ZrSn3S3Se5 (Pm)

The starting structure is that of SnSe2 (P-3m1), with 1/4 of the Sn replaced by Zr and 3/8 of the Se replaced by S in one ordered arrangement.

The geometry is from PBE+D3(BJ) (VASP, 450 eV cutoff) under symmetry constraints. Single-point runs followed with the hybrid HSE06 (VASP). Values from the machine-learned potential PET-OMat-S+D3(BJ) follow a separate relaxation.

Computing times, on virtual CPUs of a shared server
Method | k-points | One run
PBE+D3(BJ) (VASP) | 4×7×2 | 3 min on 1 CPU
HSE06 (VASP) | 2×4×1 | 3.9 min on 2 CPUs
PET-OMat-S+D3(BJ) | n/a | under 1 s on 1 CPU
One run is the wall time to compute the 12-atom cell from scratch, at fixed geometry with those k-points, plus any analysis of its bands, orbitals and charges, which differs between methods.

The HSE06 k-mesh misses a band edge, which was reached by a step of 0.33 eV along the PBE+D3(BJ) bands. The formation energy's elemental references include the S8 molecule.

data_ZrSn3S3Se5
_symmetry_space_group_name_H-M 'Pm'
_symmetry_Int_Tables_number 6
_cell_length_a 6.561
_cell_length_b 3.749
_cell_length_c 11.916
_cell_angle_alpha 90
_cell_angle_beta 90.98
_cell_angle_gamma 90
loop_
_atom_site_label
_atom_site_fract_x
_atom_site_fract_y
_atom_site_fract_z
S1 0.1784 0.5 0.1299
S2 0.6584 0 0.1242
S3 0.3267 0 0.3731
Se1 0.1689 0.5 0.6306
Se2 0.854 0.5 0.8755
Se3 0.8274 0.5 0.3584
Se4 0.6696 0 0.6297
Se5 0.3122 0 0.8708
Zr1 0.999 0 0.0273
Sn1 0.9994 0 0.4946
Sn2 0.5101 0.5 0.9916
Sn3 0.4961 0.5 0.4942

Method | Band gap (eV) | Formation energy (eV/atom) | Volume per atom (Å³) | Bulk modulus (GPa)
PBE+D3(BJ) | 0.00 | −0.656 | 24.42 | n/a
HSE06 | 0.23 | n/a | n/a | n/a
PET-OMat-S+D3(BJ) | n/a | −0.670 | 24.36 | 35

It has no band gap in PBE+D3(BJ).

At 0 K, PET-OMat-S+D3(BJ) finds no imaginary vibration in a supercell of 48 atoms.